Relaxed structures: In2Ga3P3As2

In In2Ga3P3As2, one Ga atom in 9 (site 2 of 3) was replaced by Mg or Cd. All runs used one cell of 30 atoms, in which the atoms and the lattice relaxed.

In2Ga3P3As2 (Cm), relaxed in r2SCAN (our DFT code):
{"group": "Cm", "cell": {"a": 6.996, "b": 4.04, "c": 16.736, "beta": 98.01}, "sites": [["As", "2a", 0.0488, 0, 0.1465], ["As", "2a", 0.1503, 0.5, 0.951], ["Ga", "2a", 0.1979, 0, 0.5937], ["Ga", "2a", 0.3025, 0.5, 0.4075], ["Ga", "2a", 0.4999, 0.5, 0.9996], ["In", "2a", 0.0973, 0.5, 0.7919], ["In", "2a", 0.4033, 0, 0.21], ["P", "2a", 0.2452, 0, 0.7357], ["P", "2a", 0.3501, 0.5, 0.5502], ["P", "2a", 0.4546, 0, 0.3638]]}

In2Ga3P3As2 (Cm), relaxed in PBEsol (our DFT code):
{"group": "Cm", "cell": {"a": 6.975, "b": 4.028, "c": 16.677, "beta": 98.01}, "sites": [["As", "2a", 0.0489, 0, 0.1467], ["As", "2a", 0.1503, 0.5, 0.9508], ["Ga", "2a", 0.1979, 0, 0.5935], ["Ga", "2a", 0.3024, 0.5, 0.4074], ["Ga", "2a", 0.4999, 0.5, 0.9995], ["In", "2a", 0.0972, 0.5, 0.7918], ["In", "2a", 0.4035, 0, 0.2104], ["P", "2a", 0.2451, 0, 0.7357], ["P", "2a", 0.3502, 0.5, 0.5503], ["P", "2a", 0.4546, 0, 0.364]]}

In2Ga3P3As2 (Cm), relaxed in OFR2 (VASP):
{"group": "Cm", "cell": {"a": 6.966, "b": 4.023, "c": 16.667, "beta": 98.02}, "sites": [["As", "2a", 0.0487, 0, 0.1464], ["As", "2a", 0.1509, 0.5, 0.9511], ["Ga", "2a", 0.0004, 0, 0.9995], ["Ga", "2a", 0.1982, 0, 0.5937], ["Ga", "2a", 0.3015, 0.5, 0.4073], ["In", "2a", 0.0976, 0.5, 0.7922], ["In", "2a", 0.4032, 0, 0.21], ["P", "2a", 0.2454, 0, 0.7358], ["P", "2a", 0.3503, 0.5, 0.5502], ["P", "2a", 0.4538, 0, 0.3639]]}

In2Ga3P3As2 (Cm), relaxed in r2SCAN+D3(BJ) (our DFT code):
{"group": "Cm", "cell": {"a": 6.962, "b": 4.02, "c": 16.663, "beta": 98.0}, "sites": [["As", "2a", 0.3497, 0, 0.049], ["As", "2a", 0.4512, 0.5, 0.8536], ["Ga", "2a", 0.0001, 0, 0.0004], ["Ga", "2a", 0.1975, 0, 0.5925], ["Ga", "2a", 0.3021, 0.5, 0.4064], ["In", "2a", 0.0966, 0.5, 0.7898], ["In", "2a", 0.4027, 0, 0.208], ["P", "2a", 0.0454, 0.5, 0.6361], ["P", "2a", 0.1499, 0, 0.4498], ["P", "2a", 0.2549, 0.5, 0.2644]]}

In2Ga3P3As2 (Cm), relaxed in HSE06 (our DFT code):
{"group": "Cm", "cell": {"a": 7.005, "b": 4.044, "c": 16.763, "beta": 98.01}, "sites": [["As", "2a", 0.049, 0, 0.1469], ["As", "2a", 0.1503, 0.5, 0.9508], ["Ga", "2a", 0.1979, 0, 0.5939], ["Ga", "2a", 0.3025, 0.5, 0.4073], ["Ga", "2a", 0.4999, 0.5, 0.9996], ["In", "2a", 0.0972, 0.5, 0.7919], ["In", "2a", 0.4033, 0, 0.2099], ["P", "2a", 0.2454, 0, 0.7362], ["P", "2a", 0.3501, 0.5, 0.5502], ["P", "2a", 0.4545, 0, 0.3634]]}

Mg substituting for Ga (site 2 of 3) in In2Ga3P3As2 (Cm), 1 in 9, relaxed in r2SCAN (our DFT code):
30
Lattice="6.078 -3.5091 -0.0012 -0.0028 -7.0232 -0.0006 2.0284 -1.1711 -16.598" pbc="T T T"
Ga 2.023 -8.186 -16.579
Ga 6.082 -8.195 -16.588
Ga 4.045 -4.684 -16.579
As 4.052 -9.362 -15.787
As 2.023 -5.851 -15.765
As 6.078 -5.853 -15.787
In 4.059 -9.359 -13.135
In 6.079 -5.861 -13.135
In 2.017 -5.848 -13.119
P 4.044 -7.018 -12.228
P 2.039 -3.503 -12.228
P 6.078 -3.524 -12.228
Ga 6.076 -10.522 -9.849
Ga 4.064 -7.029 -9.848
Ga 2.017 -3.517 -9.848
P 6.08 -8.193 -9.222
P 2.026 -8.194 -9.132
P 4.053 -4.682 -9.132
Mg 6.078 -8.192 -6.708
Ga 4.052 -4.682 -6.729
Ga 2.027 -1.17 -6.729
P 2.134 -5.915 -6.039
P 6.08 -5.729 -6.04
P 3.948 -2.403 -6.04
In 2.055 -5.87 -3.534
In 6.077 -5.81 -3.535
In 4.017 -2.36 -3.534
As 6.076 -10.503 -2.421
As 4.078 -7.038 -2.425
As 2 -3.526 -2.42

Mg substituting for Ga (site 2 of 3) in In2Ga3P3As2 (Cm), 1 in 9, relaxed in PBEsol (our DFT code):
30
Lattice="6.0581 -3.4976 0.0005 -0.0034 -7.0011 0.0003 2.0182 -1.1652 -16.5411" pbc="T T T"
Ga 2.013 -8.157 -16.518
Ga 6.059 -8.167 -16.528
Ga 4.028 -4.667 -16.518
As 4.036 -9.33 -15.726
As 2.012 -5.83 -15.702
As 6.055 -5.833 -15.726
In 4.043 -9.327 -13.086
In 2.007 -5.828 -13.068
In 6.056 -5.841 -13.086
P 4.028 -6.994 -12.181
P 2.029 -3.49 -12.182
P 6.055 -3.512 -12.181
Ga 6.053 -10.488 -9.809
Ga 4.047 -7.005 -9.809
Ga 2.008 -3.504 -9.809
P 6.057 -8.166 -9.186
P 2.016 -8.166 -9.101
P 4.037 -4.666 -9.101
Ga 2.016 -8.166 -6.708
Mg 6.056 -8.165 -6.677
Ga 4.037 -4.666 -6.708
P 2.126 -5.896 -6.025
P 6.058 -5.708 -6.026
P 3.932 -2.395 -6.027
In 2.051 -5.853 -3.529
In 6.057 -5.787 -3.531
In 4 -2.354 -3.531
As 6.054 -10.465 -2.412
As 4.068 -7.017 -2.418
As 1.989 -3.516 -2.413

Mg substituting for Ga (site 2 of 3) in In2Ga3P3As2 (Cm), 1 in 9, relaxed in OFR2 (VASP):
30
Lattice="6.0489 -3.4924 -0.0008 -0.0033 -6.9905 -0.0004 2.0179 -1.165 -16.5233" pbc="T T T"
Ga 8.059 -11.638 -16.505
Ga 6.05 -8.154 -16.511
Ga 4.022 -4.66 -16.504
As 4.029 -9.317 -15.715
As 2.01 -5.822 -15.692
As 6.046 -5.824 -15.715
In 4.036 -9.312 -13.079
In 2.003 -5.818 -13.062
In 6.046 -5.832 -13.079
P 4.021 -6.983 -12.17
P 2.026 -3.484 -12.169
P 6.046 -3.507 -12.17
Ga 6.042 -10.47 -9.801
Ga 4.037 -6.992 -9.802
Ga 2.002 -3.498 -9.801
P 6.045 -8.152 -9.177
P 4.029 -4.658 -9.089
P 2.015 -1.163 -9.089
Mg 6.058 -8.159 -6.68
Ga 4.039 -4.663 -6.697
Ga 2.024 -1.168 -6.696
P 2.126 -5.889 -6.015
P 6.057 -5.712 -6.019
P 3.942 -2.392 -6.018
In 2.048 -5.844 -3.519
In 6.049 -5.783 -3.522
In 3.999 -2.35 -3.521
As 6.047 -10.453 -2.409
As 4.061 -7.006 -2.412
As 1.991 -3.511 -2.408

Mg substituting for Ga (site 2 of 3) in In2Ga3P3As2 (Cm), 1 in 9, relaxed in r2SCAN+D3(BJ) (our DFT code):
30
Lattice="6.0483 -3.492 -0.0012 -0.0029 -6.989 -0.0006 2.0185 -1.1654 -16.5213" pbc="T T T"
Ga 6.052 -8.155 -16.51
Ga 2.013 -8.146 -16.501
Ga 4.025 -4.661 -16.501
As 4.032 -9.316 -15.713
As 2.012 -5.822 -15.691
As 6.048 -5.825 -15.713
In 4.039 -9.313 -13.075
In 2.007 -5.819 -13.059
In 6.049 -5.833 -13.075
P 4.024 -6.984 -12.168
P 2.029 -3.486 -12.168
P 6.049 -3.508 -12.169
Ga 6.046 -10.471 -9.8
Ga 4.044 -6.995 -9.799
Ga 2.007 -3.499 -9.799
P 6.05 -8.154 -9.177
P 2.016 -8.154 -9.091
P 4.033 -4.659 -9.091
Mg 6.048 -8.152 -6.675
Ga 4.032 -4.659 -6.701
Ga 2.018 -1.164 -6.7
P 2.122 -5.886 -6.015
P 6.05 -5.702 -6.017
P 3.93 -2.39 -6.016
In 2.044 -5.841 -3.521
In 6.048 -5.782 -3.522
In 3.998 -2.348 -3.522
As 6.046 -10.452 -2.408
As 4.058 -7.003 -2.413
As 1.99 -3.509 -2.407

Mg substituting for Ga (site 2 of 3) in In2Ga3P3As2 (Cm), 1 in 9, relaxed in HSE06 (our DFT code):
30
Lattice="6.078 -3.5091 0.0006 0.0015 -7.0156 0.0003 2.0248 -1.169 -16.679" pbc="T T T"
Ga 2.027 -8.178 -16.651
Ga 6.086 -8.19 -16.658
Ga 4.046 -4.682 -16.651
As 4.055 -9.353 -15.85
As 6.078 -5.85 -15.85
As 2.024 -5.845 -15.829
In 4.062 -9.35 -13.192
In 6.079 -5.858 -13.192
In 2.018 -5.842 -13.177
P 4.043 -7.011 -12.289
P 2.038 -3.498 -12.289
P 6.075 -3.524 -12.289
Ga 6.078 -10.512 -9.9
Ga 4.065 -7.024 -9.901
Ga 2.014 -3.513 -9.901
P 6.079 -8.186 -9.264
P 2.027 -8.184 -9.177
P 4.051 -4.678 -9.177
Mg 6.077 -8.185 -6.756
Ga 4.051 -4.677 -6.771
Ga 2.025 -1.168 -6.772
P 2.128 -5.905 -6.063
P 6.077 -5.726 -6.063
P 3.946 -2.398 -6.063
In 2.063 -5.868 -3.567
In 6.08 -5.806 -3.567
In 4.017 -2.362 -3.568
As 6.078 -10.49 -2.423
As 4.081 -7.033 -2.428
As 1.996 -3.524 -2.424

Cd substituting for Ga (site 2 of 3) in In2Ga3P3As2 (Cm), 1 in 9, relaxed in r2SCAN (our DFT code):
30
Lattice="6.0837 -3.5124 -0.0022 -0.0026 -7.0292 -0.0011 2.0324 -1.1734 -16.6052" pbc="T T T"
Ga 2.028 -8.194 -16.587
Ga 6.09 -8.203 -16.596
Ga 4.051 -4.69 -16.587
As 4.059 -9.372 -15.798
As 2.027 -5.857 -15.775
As 6.086 -5.86 -15.798
In 4.064 -9.368 -13.148
In 2.021 -5.854 -13.13
In 6.086 -5.867 -13.148
P 4.05 -7.025 -12.239
P 2.042 -3.507 -12.239
P 6.085 -3.529 -12.241
Ga 6.084 -10.537 -9.863
Ga 4.065 -7.034 -9.861
Ga 2.025 -3.519 -9.861
P 6.088 -8.202 -9.257
P 4.058 -4.687 -9.137
P 2.032 -1.173 -9.136
Cd 6.084 -8.2 -6.7
Ga 4.057 -4.686 -6.737
Ga 2.03 -1.172 -6.736
P 2.156 -5.932 -6.028
P 6.087 -5.713 -6.028
P 3.935 -2.416 -6.027
In 2.054 -5.873 -3.52
In 6.083 -5.818 -3.521
In 4.023 -2.36 -3.52
As 6.081 -10.513 -2.422
As 4.08 -7.043 -2.427
As 2.002 -3.529 -2.42

Cd substituting for Ga (site 2 of 3) in In2Ga3P3As2 (Cm), 1 in 9, relaxed in PBEsol (our DFT code):
30
Lattice="6.0596 -3.4985 -0.0005 -0.0032 -7.0026 -0.0002 2.0208 -1.1667 -16.5483" pbc="T T T"
Ga 2.016 -8.16 -16.526
Ga 6.063 -8.17 -16.536
Ga 4.031 -4.67 -16.526
As 4.039 -9.334 -15.737
As 2.015 -5.833 -15.712
As 6.059 -5.836 -15.737
In 4.045 -9.33 -13.098
In 2.01 -5.83 -13.079
In 6.059 -5.842 -13.098
P 4.031 -6.997 -12.191
P 2.031 -3.492 -12.192
P 6.058 -3.513 -12.192
Ga 6.057 -10.496 -9.821
Ga 4.046 -7.006 -9.82
Ga 2.015 -3.503 -9.82
P 6.061 -8.169 -9.215
P 2.019 -8.169 -9.105
P 4.04 -4.668 -9.105
Cd 6.058 -8.167 -6.68
Ga 4.039 -4.668 -6.713
Ga 2.021 -1.166 -6.712
P 2.132 -5.901 -6.016
P 6.061 -5.705 -6.017
P 3.93 -2.398 -6.017
In 2.047 -5.851 -3.519
In 6.058 -5.792 -3.519
In 4.004 -2.352 -3.519
As 6.056 -10.469 -2.414
As 4.066 -7.017 -2.42
As 1.991 -3.516 -2.413

Cd substituting for Ga (site 2 of 3) in In2Ga3P3As2 (Cm), 1 in 9, relaxed in OFR2 (VASP):
30
Lattice="6.0548 -3.4957 -0.0021 -0.0029 -6.9965 -0.001 2.0225 -1.1677 -16.5292" pbc="T T T"
Ga 8.071 -11.649 -16.514
Ga 6.06 -8.164 -16.519
Ga 4.029 -4.667 -16.511
As 4.038 -9.327 -15.726
As 2.016 -5.829 -15.701
As 6.056 -5.831 -15.726
In 4.044 -9.323 -13.091
In 2.009 -5.825 -13.072
In 6.055 -5.839 -13.091
P 4.029 -6.992 -12.181
P 2.031 -3.489 -12.181
P 6.055 -3.512 -12.182
Ga 6.051 -10.486 -9.815
Ga 4.04 -6.998 -9.814
Ga 2.012 -3.5 -9.813
P 6.055 -8.161 -9.213
P 4.036 -4.664 -9.094
P 2.019 -1.165 -9.093
Cd 6.059 -8.164 -6.666
Ga 4.042 -4.667 -6.704
Ga 2.025 -1.169 -6.703
P 2.147 -5.905 -6.004
P 6.062 -5.691 -6.005
P 3.922 -2.406 -6.004
In 2.047 -5.847 -3.506
In 6.055 -5.79 -3.507
In 4.004 -2.351 -3.506
As 6.054 -10.463 -2.411
As 4.064 -7.012 -2.414
As 1.993 -3.514 -2.409

Cd substituting for Ga (site 2 of 3) in In2Ga3P3As2 (Cm), 1 in 9, relaxed in r2SCAN+D3(BJ) (our DFT code):
30
Lattice="6.0538 -3.4952 -0.0023 -0.0026 -6.9948 -0.0011 2.0226 -1.1677 -16.5283" pbc="T T T"
Ga 2.018 -8.154 -16.508
Ga 6.061 -8.163 -16.518
Ga 4.031 -4.667 -16.508
As 4.039 -9.326 -15.725
As 2.017 -5.829 -15.701
As 6.056 -5.831 -15.725
In 4.045 -9.322 -13.088
In 2.011 -5.825 -13.07
In 6.056 -5.839 -13.088
P 4.03 -6.991 -12.18
P 2.032 -3.49 -12.18
P 6.055 -3.512 -12.181
Ga 6.054 -10.486 -9.814
Ga 4.045 -7 -9.812
Ga 2.016 -3.501 -9.812
P 6.058 -8.162 -9.213
P 2.02 -8.162 -9.096
P 4.039 -4.665 -9.096
Cd 6.054 -8.16 -6.667
Ga 4.037 -4.663 -6.708
Ga 2.021 -1.166 -6.707
P 2.145 -5.903 -6.004
P 6.057 -5.686 -6.004
P 3.916 -2.404 -6.003
In 2.043 -5.844 -3.508
In 6.053 -5.789 -3.508
In 4.003 -2.349 -3.507
As 6.051 -10.461 -2.41
As 4.06 -7.008 -2.414
As 1.992 -3.511 -2.407

Cd substituting for Ga (site 2 of 3) in In2Ga3P3As2 (Cm), 1 in 9, relaxed in HSE06 (our DFT code):
30
Lattice="6.0847 -3.513 0.0009 0.0026 -7.0214 0.0005 2.0263 -1.1699 -16.6924" pbc="T T T"
Ga 2.03 -8.184 -16.664
Ga 6.094 -8.198 -16.672
Ga 4.05 -4.686 -16.664
As 4.06 -9.361 -15.866
As 6.084 -5.856 -15.866
As 2.026 -5.85 -15.843
In 4.068 -9.358 -13.21
In 6.085 -5.864 -13.21
In 2.02 -5.846 -13.194
P 4.047 -7.017 -12.306
P 2.04 -3.501 -12.306
P 6.081 -3.528 -12.305
Ga 6.084 -10.526 -9.918
Ga 4.066 -7.027 -9.919
Ga 2.02 -3.513 -9.919
P 6.085 -8.193 -9.303
P 2.029 -8.19 -9.185
P 4.055 -4.682 -9.185
Cd 6.086 -8.194 -6.753
Ga 4.056 -4.682 -6.78
Ga 2.027 -1.17 -6.78
P 2.151 -5.922 -6.048
P 6.083 -5.709 -6.049
P 3.93 -2.412 -6.049
In 2.067 -5.873 -3.55
In 6.088 -5.812 -3.551
In 4.022 -2.365 -3.551
As 6.086 -10.499 -2.423
As 4.087 -7.039 -2.428
As 1.998 -3.528 -2.424
